Relaxed structures: SbTaBi2I2

In SbTaBi2I2, every Ta atom was replaced by V or Nb. Each began in the structure of SbTaBi2I2, and the atoms and the lattice relaxed within its symmetry.

SbVBi2I2 (P-6m2), held on the lattice of SbTaBi2I2, spin-polarized, relaxed in PBE+D3(BJ) (GPAW):
{"group": "P-6m2", "cell": {"a": 3.602, "c": 15.184}, "sites": [["Bi", "2i", "2/3", "1/3", 0.3646], ["I", "2h", "1/3", "2/3", 0.1583], ["Sb", "1a", 0, 0, 0], ["V", "1b", 0, 0, 0.5]]}
